Computed properties of Ir5Rh4 (I4/mmm)

The starting structure is a calculated one from the Open Quantum Materials Database.

We optimised the atoms and lattice with plane-wave r2SCAN in our DFT code, keeping the symmetry. We then ran the hybrid HSE06 (our DFT code) on the result. For comparison we relaxed it with PBEsol (our DFT code) and the machine-learned potential PET-MAD-S 1.6.

Computing times, on virtual CPUs of a shared AMD EPYC server
Method | k-points | One run
r2SCAN (our DFT code) | 9×9×9 | 76 s on 1 CPU
r2SCAN (VASP) | 9×9×9 | not given
PBEsol (our DFT code) | 9×9×9 | 50 s on 1 CPU
r2SCAN+SOC (our DFT code) | 9×9×9 | 1.9 min on 2 CPUs
HLE17 (VASP) | 9×9×9 | not given
HISS (our DFT code) | 9×9×9 | 2.8 min on 16 CPUs
HSE06 (our DFT code) | 9×9×9 | 52 s on 16 CPUs
PET-MAD-S 1.6 | n/a | under 1 s on 1 CPU
PBEsol+DMFT (w2dynamics) | 10×10×10 | not given
One run is the wall time to compute the 9-atom cell from scratch, at fixed geometry with those k-points, plus any analysis of its bands, orbitals and charges, which differs between methods. DMFT's k-points and times are for primitive cells, which can have fewer atoms, and one run covers its bands and all the iterations of its loop.

HSE06 tends to make a metal's bands too wide and its moments too large, so a GGA is often nearer to measurement. The density of states is a broadened average over interpolated bands, and can be 20% or more from the value at the Fermi level itself.

The crystal is tetragonal (I4/mmm). Its primitive cell in POSCAR format:
Ir5Rh4
1.0
-4.0536 4.0536 1.9129
4.0536 -4.0536 1.9129
4.0536 4.0536 -1.9129
Rh Ir
4 5
Direct
0.3338 0.3338 0.6677
0.6662 0.6662 0.3323
0.3338 0.6662 0
0.6662 0.3338 0
0 0 0
0 0.335 0.335
0 0.665 0.665
0.335 0 0.335
0.665 0 0.665

Property | r2SCAN | HSE06 | PBEsol | PET-MAD-S 1.6
Formation energy (eV/atom) | −0.024 | n/a | −0.024 | −0.014
Volume per atom (Å³) | 13.97 | n/a | 13.79 | 14.02
Bulk modulus (GPa) | n/a | n/a | 348 | 275
Density of states at E_F (states/eV per atom) | 0.96 | 0.77 | 0.98 | n/a
Shear modulus (GPa) | n/a | n/a | 212 | 176
Debye temperature from elasticity (K) | n/a | n/a | 468 | 427
Highest phonon at Γ (cm⁻¹) | n/a | n/a | 225 | 210

It has no band gap in r2SCAN, and the states at the Fermi level are mainly Ir d and Rh d. It has none in HISS or HSE06 either. HLE17 in the program VASP disagrees on the density of states at E_F, giving 1.23 states/eV per atom. Dynamical mean-field theory (PBEsol+DMFT in w2dynamics; U = 4.5 eV and J = 0.67 eV on Rh d) describes the paramagnet at 600 K. Such results depend on U and J. The paramagnet is a Fermi liquid. It has a mass enhancement of 1.1 and no large unscreened d moment.

At 0 K, PBEsol finds no imaginary vibration at the zone centre.